Relaxed structures: Mg2Ge

In Mg2Ge, one Mg atom in 32 was replaced by Li or Bi. All runs used one cell of 48 atoms, in which the atoms and the lattice relaxed.

Li substituting for Mg in Mg2Ge (Fm-3m), 1 in 32, relaxed in r2SCAN:
{"group": "I-43m", "cell": {"a": 12.725}, "sites": [["Ge", "8c", 0.126, 0.126, 0.126], ["Ge", "24g", 0.1243, 0.1243, 0.6256], ["Li", "2a", 0, 0, 0], ["Mg", "6b", 0, 0, 0.5], ["Mg", "8c", 0.2497, 0.2497, 0.7503], ["Mg", "12d", 0, 0.25, 0.5], ["Mg", "12e", 0, 0, 0.2447], ["Mg", "24g", 0.0015, 0.2498, 0.2498]]}

Li substituting for Mg in Mg2Ge (Fm-3m), 1 in 32, relaxed in PBEsol:
{"group": "I-43m", "cell": {"a": 12.716}, "sites": [["Ge", "8c", 0.1257, 0.1257, 0.1257], ["Ge", "24g", 0.1243, 0.1243, 0.6256], ["Li", "2a", 0, 0, 0], ["Mg", "6b", 0, 0, 0.5], ["Mg", "8c", 0.2499, 0.2499, 0.7501], ["Mg", "12d", 0, 0.25, 0.5], ["Mg", "12e", 0, 0, 0.245], ["Mg", "24g", 0.0014, 0.2498, 0.2498]]}

Bi substituting for Mg in Mg2Ge (Fm-3m), 1 in 32, relaxed in r2SCAN:
{"group": "I-43m", "cell": {"a": 12.795}, "sites": [["Bi", "2a", 0, 0, 0], ["Ge", "8c", 0.1313, 0.1313, 0.1313], ["Ge", "24g", 0.1244, 0.1244, 0.625], ["Mg", "6b", 0, 0, 0.5], ["Mg", "8c", 0.2448, 0.2448, 0.7552], ["Mg", "12d", 0, 0.25, 0.5], ["Mg", "12e", 0, 0, 0.2537], ["Mg", "24g", 0.0012, 0.2514, 0.2514]]}

Bi substituting for Mg in Mg2Ge (Fm-3m), 1 in 32, relaxed in PBEsol:
{"group": "I-43m", "cell": {"a": 12.783}, "sites": [["Bi", "2a", 0, 0, 0], ["Ge", "8c", 0.1312, 0.1312, 0.1312], ["Ge", "24g", 0.1245, 0.1245, 0.6249], ["Mg", "6b", 0, 0, 0.5], ["Mg", "8c", 0.2448, 0.2448, 0.7552], ["Mg", "12d", 0, 0.25, 0.5], ["Mg", "12e", 0, 0, 0.2534], ["Mg", "24g", 0.0009, 0.2514, 0.2514]]}
